Relaxed structures: EuTiO3

Biaxial strain was applied to EuTiO3 in the (110) plane. Positive strain is tensile. The atoms and the rest of the lattice relaxed, so that the only stress is the imposed one.

EuTiO3 (Pm-3m), -2.4% biaxial strain in the (110) plane, spin-polarized, relaxed in PBEsol (VASP):
{"group": "Cmmm", "cell": {"a": 5.354, "b": 5.589, "c": 3.786}, "sites": [["Eu", "2a", 0, 0, 0], ["O", "2b", 0, 0.5, 0], ["O", "4f", 0.25, 0.25, 0.5], ["Ti", "2c", 0, 0.5, 0.5]]}

EuTiO3 (Pm-3m), -1.2% biaxial strain in the (110) plane, spin-polarized, relaxed in PBEsol (VASP):
{"group": "Cmmm", "cell": {"a": 5.42, "b": 5.537, "c": 3.832}, "sites": [["Eu", "2a", 0, 0, 0], ["O", "2b", 0, 0.5, 0], ["O", "4f", 0.25, 0.25, 0.5], ["Ti", "2c", 0, 0.5, 0.5]]}

EuTiO3 (Pm-3m), +1.2% biaxial strain in the (110) plane, spin-polarized, relaxed in PBEsol (VASP):
{"group": "Cmmm", "cell": {"a": 5.436, "b": 5.551, "c": 3.925}, "sites": [["Eu", "2a", 0, 0, 0], ["O", "2b", 0, 0.5, 0], ["O", "4f", 0.25, 0.25, 0.5], ["Ti", "2c", 0, 0.5, 0.5]]}

EuTiO3 (Pm-3m), +2.4% biaxial strain in the (110) plane, spin-polarized, relaxed in PBEsol (VASP):
{"group": "Cmmm", "cell": {"a": 5.389, "b": 5.617, "c": 3.972}, "sites": [["Eu", "2a", 0, 0, 0], ["O", "2b", 0, 0.5, 0], ["O", "4f", 0.25, 0.25, 0.5], ["Ti", "2c", 0, 0.5, 0.5]]}

EuTiO3 (Pm-3m), +2.4% biaxial strain in the (110) plane, other dimensions held, spin-polarized, relaxed in PBEsol (VASP):
{"group": "Cmmm", "cell": {"a": 5.485, "b": 5.617, "c": 3.972}, "sites": [["Eu", "2a", 0, 0, 0], ["O", "2b", 0, 0.5, 0], ["O", "4f", 0.25, 0.25, 0.5], ["Ti", "2c", 0, 0.5, 0.5]]}
